K4TaNb3S12 (R3m)

This crystal was built from LiNbO3 (R3c) by replacing Li by K, then replacing O by S, then replacing 25% of the Nb by Ta in an ordered pattern.

Method
The geometry is from PBEsol (VASP, 450 eV cutoff) under symmetry constraints. Values from the machine-learned potential PET-MAD-S 1.6 and MS2 (VASP) follow a separate relaxation.

Computing times, on virtual CPUs of a shared Intel Xeon server
Method | k-points | One run
PBEsol (VASP) | 3×3×3 | 5.3 min on 1 CPU
MS2 (VASP) | 3×3×3 | 3.4 min on 6 CPUs
PET-MAD-S 1.6 | n/a | under 1 s on 1 CPU
One run is the wall time to compute the 20-atom cell from scratch, at fixed geometry with those k-points, plus any analysis of its bands, orbitals and charges, which differs between methods.

A machine-learned potential finds that this structure, once disturbed, distorts and gains at least 21 meV per atom. The formation energy's elemental references include the S8 molecule.

Structure
data_K4TaNb3S12
_symmetry_space_group_name_H-M 'R3m'
_symmetry_Int_Tables_number 160
_cell_length_a 13.645
_cell_length_b 13.645
_cell_length_c 8.489
_cell_angle_alpha 90
_cell_angle_beta 90
_cell_angle_gamma 120
loop_
_atom_site_label
_atom_site_fract_x
_atom_site_fract_y
_atom_site_fract_z
K1 0 0 0.4816
K2 0.3326 0.1663 0.1511
S1 0.5859 0.1717 0.1454
S2 0.0859 0.1717 0.1439
S3 0.0857 0.4143 0.1466
Ta1 0 0 0.0198
Nb1 0.0009 0.5005 0.0241

Stability
At 0 K, PET-MAD-S 1.6 finds it unstable, with imaginary vibration at the zone centre (down to 28i cm⁻¹).

Properties
Property | PBEsol | PET-MAD-S 1.6 | MS2
Band gap (eV) | n/a | n/a | 0.64
Formation energy (eV/atom) | −1.007 | −1.231 | −1.001
Volume per atom (Å³) | 22.81 | 23.61 | 23.72
Harmonic-mean electron mass (m_e) | n/a | n/a | 0.507
Harmonic-mean hole mass (m_e) | n/a | n/a | 0.69

Local-orbital AM05 in the program SIESTA disagrees on the band gap, giving 0.17 eV.